Relaxed structures: MgPbSeTe

One point defect at a time was put into MgPbSeTe: Se vacancy; Se-on-Pb antisite; Cu interstitial. The perfect cell has 28 atoms. Its lattice was held, and the atoms relaxed.

MgPbSeTe (R3m), relaxed in LDA (CP2K):
{"group": "R3m", "cell": {"a": 4.196, "c": 20.742}, "sites": [["Mg", "3a", 0, 0, 0.4916], ["Pb", "3a", 0, 0, 0.0041], ["Se", "3a", 0, 0, 0.7607], ["Te", "3a", 0, 0, 0.2436]]}

A neutral Se vacancy in MgPbSeTe (R3m), 28-atom cell, relaxed in PBE (VASP):
{"group": "R3", "cell": {"a": 11.301, "c": 21.378}, "sites": [["Mg", "3a", 0, 0, 0.0816], ["Mg", "9b", 0.0541, 0.2694, 0.7384], ["Mg", "9b", 0.1364, 0.7052, 0.0827], ["Pb", "3a", 0, 0, 0.5727], ["Pb", "9b", 0.0575, 0.2401, 0.2382], ["Pb", "9b", 0.1747, 0.7175, 0.5587], ["Se", "9b", 0.0349, 0.2322, 0.4769], ["Se", "9b", 0.1498, 0.7204, 0.8088], ["Te", "3a", 0, 0, 0.3332], ["Te", "9b", 0.0618, 0.2382, 0.9907], ["Te", "9b", 0.1547, 0.7192, 0.3404]]}

A neutral Se vacancy in MgPbSeTe (R3m), 28-atom cell, relaxed in LDA (CP2K):
{"group": "R3", "cell": {"a": 11.102, "c": 20.742}, "sites": [["Mg", "3a", 0, 0, 0.3476], ["Mg", "9b", 0.0414, 0.8038, 0.0124], ["Mg", "9b", 0.1257, 0.4086, 0.3552], ["Pb", "3a", 0, 0, 0.858], ["Pb", "9b", 0.0489, 0.8367, 0.5354], ["Pb", "9b", 0.149, 0.4282, 0.8584], ["Se", "9b", 0.0536, 0.8157, 0.2837], ["Se", "9b", 0.138, 0.4325, 0.6161], ["Te", "3a", 0, 0, 0.0976], ["Te", "9b", 0.0498, 0.8166, 0.7596], ["Te", "9b", 0.1536, 0.4286, 0.1047]]}

A neutral Se-on-Pb antisite in MgPbSeTe (R3m), 28-atom cell, relaxed in PBE (VASP):
{"group": "R3", "cell": {"a": 11.301, "c": 21.378}, "sites": [["Mg", "3a", 0, 0, 0.5039], ["Mg", "9b", 0.0481, 0.2456, 0.1743], ["Mg", "9b", 0.1553, 0.7185, 0.515], ["Pb", "9b", 0.0435, 0.2368, 0.6588], ["Pb", "9b", 0.1493, 0.7163, 0.9906], ["Se", "3a", 0, 0, 0.0619], ["Se", "3a", 0, 0, 0.226], ["Se", "9b", 0.0512, 0.2462, 0.9028], ["Se", "9b", 0.1406, 0.71, 0.2337], ["Te", "3a", 0, 0, 0.7583], ["Te", "9b", 0.0492, 0.2393, 0.4224], ["Te", "9b", 0.1234, 0.7142, 0.7523]]}

A neutral Cu interstitial in MgPbSeTe (R3m), 28-atom cell, spin-polarized, relaxed in PBE (VASP):
{"group": "R3", "cell": {"a": 11.301, "c": 21.378}, "sites": [["Cu", "3a", 0, 0, 0.6879], ["Mg", "3a", 0, 0, 0.8102], ["Mg", "9b", 0.0486, 0.2354, 0.4599], ["Mg", "9b", 0.1411, 0.7095, 0.7916], ["Pb", "3a", 0, 0, 0.2798], ["Pb", "9b", 0.0487, 0.2403, 0.9473], ["Pb", "9b", 0.1373, 0.7193, 0.2785], ["Se", "3a", 0, 0, 0.5227], ["Se", "9b", 0.0453, 0.2369, 0.1868], ["Se", "9b", 0.1397, 0.7153, 0.5218], ["Te", "3a", 0, 0, 0.0416], ["Te", "9b", 0.0496, 0.2444, 0.7109], ["Te", "9b", 0.146, 0.7168, 0.0436]]}
